Relaxed structures: GaAlNAs

Films of GaAlNAs with (11-20) faces were cut to different thicknesses. Each has the bulk's composition, and bare surfaces. Indices refer to the conventional cell of the ordered crystal (P3m1). The in-plane lattice was held at the bulk's, and all atoms relaxed.

GaAlNAs (P3m1), relaxed in PBE (CP2K):
{"group": "P3m1", "cell": {"a": 3.567, "c": 6.068}, "sites": [["Al", "1b", "1/3", "2/3", 0.4515], ["As", "1b", "1/3", "2/3", 0.8646], ["Ga", "1a", 0, 0, 0.0519], ["N", "1a", 0, 0, 0.382]]}

The (11-20) surface of GaAlNAs (P3m1), 3.5 Å film, relaxed in PBE (CP2K):
8
Lattice="6.0691 0 0 0 6.1775 0 0 0 14.7602" pbc="T T F"
As 0.881 3.332 5.909
Al 3.053 3.344 7.057
N 3.913 1.804 7.401
Ga 5.808 1.815 7.408
N 3.913 4.893 7.359
Ga 5.808 4.903 7.352
Al 3.053 0.256 7.703
As 0.881 0.244 8.851

The (11-20) surface of GaAlNAs (P3m1), 5.3 Å film, relaxed in PBE (CP2K):
12
Lattice="6.0691 0 0 0 6.1775 0 0 0 16.5203" pbc="T T F"
As 0.802 2.868 5.96
Ga 5.762 4.921 6.577
N 3.873 5.061 6.791
Al 3.07 3.41 6.889
Al 3.439 0.042 8.26
As 0.869 0.078 8.26
N 3.774 2.138 8.26
Ga 5.872 2.288 8.26
Al 3.07 3.41 9.631
N 3.873 5.061 9.73
Ga 5.762 4.921 9.943
As 0.802 2.868 10.56

The (11-20) surface of GaAlNAs (P3m1), 7.0 Å film, relaxed in PBE (CP2K):
16
Lattice="6.0691 0 0 0 6.1775 0 0 0 18.2805" pbc="T T F"
As 0.822 2.94 5.773
Ga 5.745 4.851 6.681
Al 2.961 3.383 7.043
N 3.876 4.981 7.041
Ga 5.842 2.199 7.95
N 3.791 2.097 8.212
As 0.843 0.061 8.294
Al 3.432 0.079 8.327
As 0.843 3.15 9.986
Al 3.432 3.167 9.953
N 3.791 5.186 10.069
Ga 5.842 5.288 10.33
Al 2.961 0.294 11.238
N 3.876 1.893 11.24
Ga 5.745 1.762 11.6
As 0.822 6.029 12.508
